Magnetic moments of Na2CoO2 (C2/c)

The starting structure is that of Na2MnO2 (C2/c), with Mn replaced by Co.

VASP relaxed the atoms and the lattice in PBE+U, with PBE PAW potentials (O, Na_pv, Co), a 520 eV cutoff, Gaussian smearing of 0.05 eV, U = 3.32 eV on Co d and 3×3×4 k-points along the computed cell's own vectors. r2SCAN was run once at that geometry, with no U, from the same starting spins. The spins are collinear and spin–orbit coupling is left out, so no moment has an orbital part. An atom's moment is the part within a sphere round it, so the atoms' moments needn't add up to the cell's. In a test, such moments on V to Ni lay typically 0.2 to 0.4 μB from measured ordered moments. In a test, a search of spin orders like the one below ended with antiparallel spins for three in four known antiferromagnets, and with parallel ones for seven in eight ferromagnets.

Computing times, on virtual CPUs of a shared Intel Xeon server
Method | k-points | Work | Runs | Total CPU time
PBE+U (VASP) | 3×3×4 | 1 cell of 30 atoms, relaxed | 6 | 5.9 h
r2SCAN (VASP) | 3×3×4 | 1 cell of 30 atoms, fixed geometry | 1 | 93 min
A total includes any relaxation, mostly from another method's geometry, and further runs for band edges, spin states, other properties or references, whose cells and meshes can differ.

The PBE+U formation energy is against the pure elements, each relaxed by the same method but with no U on Co. It includes the fitted corrections of Wang et al. (2021) that the Materials Project uses: −0.687 eV for each O and −1.638 eV for each Co. In a test on known compounds, such values lay typically 0.05 eV per atom from measured enthalpies, and over 0.18 in one case of ten. It doesn't show whether the crystal is stable against other compounds.

The crystal is monoclinic (C2/c). Its 30-atom cell in fractional coordinates:
a, b, c = 8.604, 8.604, 6.05 Å; α, β, γ = 110.09°, 110.09°, 87.81°
O 0.9013 0.3249 0.5354
O 0.6751 0.0987 0.9646
O 0.0987 0.6751 0.4646
O 0.3249 0.9013 0.0354
O 0.7767 0.8827 0.4903
O 0.1173 0.2233 0.0097
O 0.8827 0.7767 0.9903
O 0.2233 0.1173 0.5097
O 0.5161 0.2799 0.391
O 0.7201 0.4839 0.109
O 0.2799 0.5161 0.891
O 0.4839 0.7201 0.609
Na 0.0604 0.9396 0.75
Na 0.9396 0.0604 0.25
Na 0.1934 0.8066 0.25
Na 0.8066 0.1934 0.75
Na 0.9992 0.402 0.2616
Na 0.598 0.0008 0.2384
Na 0.0008 0.598 0.7384
Na 0.402 0.9992 0.7616
Na 0.4679 0.3244 0.7686
Na 0.5321 0.6756 0.2314
Na 0.3244 0.4679 0.2686
Na 0.6756 0.5321 0.7314
Co 0.3109 0.6891 0.75
Co 0.1348 0.2953 0.7375
Co 0.7047 0.8652 0.7625
Co 0.6891 0.3109 0.25
Co 0.8652 0.7047 0.2625
Co 0.2953 0.1348 0.2375

Spin moments in μB, in the same order of atoms:
PBE+U: 0.00 0.00 0.00 0.00 0.10 0.10 0.10 0.10 0.00 0.00 0.00 0.00 0.00 0.00 0.00 0.00 0.00 0.00 0.00 0.00 0.00 0.00 0.00 0.00 −2.58 2.62 2.62 −2.58 2.62 2.62
r2SCAN: 0.00 0.00 0.00 0.00 0.14 0.14 0.14 0.14 0.01 0.01 0.01 0.01 0.00 0.00 0.00 0.00 0.00 0.00 0.00 0.00 0.00 0.00 0.00 0.00 −2.49 2.55 2.55 −2.49 2.55 2.55

Property | Method and value
Net spin moment of the 30-atom cell | PBE+U gives 6.00 μB, r2SCAN gives 5.99 μB
Formation energy | PBE+U gives −1.447 eV/atom
Volume | PBE+U gives 13.11 Å³ per atom

In PBE+U the state given has antiparallel spins that don't cancel, and a gap at the computed k-points. Its spins started with sizes of 4 μB on Co. The crystal was first relaxed from a start with parallel spins, and two other patterns of signs were then tried at that geometry. The lower lay 41 meV per atom of Co below the first state, so it was relaxed in its turn and is the one given. The first had parallel spins, with a net moment of 18.00 μB for this cell. An order that wasn't tried may lie lower. The relaxation kept the symmetry of the atoms and their starting spins. Any distortions of under 0.02 Å were then averaged out.